Crystal record: CoPdPbBi (Amm2)

The starting structure is that of Pd2PbBi (Cmc21), with the Pd on one of its sites replaced by Co.

VASP relaxed the atoms and the lattice in PBE, with PBE PAW potentials (Co, Pd, Pb_d, Bi), a 520 eV cutoff, Gaussian smearing of 0.1 eV and 5×5×3 k-points along the computed cell's own vectors. The spins are collinear and spin–orbit coupling is left out, so no moment has an orbital part. An atom's moment is the part within a sphere round it, so the atoms' moments needn't add up to the cell's. In a test, such moments on V to Ni lay typically 0.2 to 0.4 μB from measured ordered moments. In a test, a search of spin orders like the one below ended with antiparallel spins for three in four known antiferromagnets, and with parallel ones for seven in eight ferromagnets.

Computing times, on virtual CPUs of a shared Intel Xeon server
Method | k-points | Work | Runs | Total CPU time
PBE (VASP) | 5×5×3 | 1 cell of 16 atoms, relaxed | 7 | 2.3 h
A total includes any relaxation, mostly from another method's geometry, and further runs for band edges, spin states, other properties or references, whose cells and meshes can differ.

The PBE formation energy is against the pure elements, each relaxed by the same method, and has no fitted corrections. In a test on known compounds, such values lay typically 0.05 eV per atom from measured enthalpies, and over 0.18 in one case of ten.

The crystal is orthorhombic (Amm2). Its 16-atom cell in extended XYZ format, in Å:
16
Lattice="4.3807 -3.5971 0 4.3807 3.5971 0 0 0 10.4356" pbc="T T T"
Co 6.571 0.899 5.958
Co 2.19 -0.899 0.74
Co 6.571 -0.899 0.74
Co 2.19 0.899 5.958
Pd 4.381 2.698 2.353
Pd 4.381 0.899 7.571
Pd 4.381 -0.899 2.353
Pd 4.381 -2.698 7.571
Pb 4.381 -2.698 0.067
Pb 4.381 -0.899 5.284
Pb 4.381 0.899 0.067
Pb 4.381 2.698 5.284
Bi 6.571 0.899 3.018
Bi 2.19 -0.899 8.236
Bi 2.19 0.899 3.018
Bi 6.571 -0.899 8.236

Spin moments in μB, in the same order of atoms:
PBE: 1.31 −1.31 −1.31 1.31 −0.02 0.02 −0.02 0.02 0.02 −0.02 0.02 −0.02 0.00 0.00 0.00 0.00

Net spin moment of the 16-atom cell: PBE gives 0.00 μB
Formation energy: PBE gives 0.093 eV/atom
Volume: PBE gives 20.55 Å³ per atom

In PBE the state given has antiparallel spins that cancel, and no gap or one of under 0.1 eV. Its spins started with sizes of 2.5 μB on Co. The crystal was first relaxed from a start with parallel spins, and two other patterns of signs were then tried at that geometry. The lower lay 16 meV per atom of Co below the first state, so it was relaxed in its turn and is the one given. The first had parallel spins, with a net moment of 4.90 μB for this cell. An order that wasn't tried may lie lower. The relaxation kept the symmetry of the atoms and their starting spins. Any distortions of under 0.02 Å were then averaged out. The crystal started in the space group Cmc21 and ended in Amm2. That change may belong to this one state at 0 K, and need not be seen in a sample.

As the formation energy is positive, the crystal is unstable against its elements in this method.